Relaxed structures: Ag

Superlattices of Ag and Pt were built with (0001) interfaces. Each has n planes of Ag and then n of Pt, and n was varied. Each stands free: its atoms and lattice relaxed, so the two kinds of layer share one in-plane lattice. The two pure crystals are given unstrained, in the same structure.

AgPt (P3m1), 2 + 2 superlattice, relaxed in PBE (VASP):
{"group": "P3m1", "cell": {"a": 2.813, "c": 9.601}, "sites": [["Ag", "1a", 0, 0, 0.4976], ["Ag", "1c", "2/3", "1/3", 0.7528], ["Pt", "1a", 0, 0, 0.0013], ["Pt", "1b", "1/3", "2/3", 0.2483]]}

AgPt (P3m1), 4 + 4 superlattice, relaxed in PBE (VASP):
{"group": "P3m1", "cell": {"a": 2.827, "c": 19.081}, "sites": [["Ag", "1a", 0, 0, 0.4944], ["Ag", "1a", 0, 0, 0.7521], ["Ag", "1b", "1/3", "2/3", 0.6228], ["Ag", "1c", "2/3", "1/3", 0.8807], ["Pt", "1a", 0, 0, 0.0056], ["Pt", "1a", 0, 0, 0.248], ["Pt", "1b", "1/3", "2/3", 0.1275], ["Pt", "1c", "2/3", "1/3", 0.3689]]}
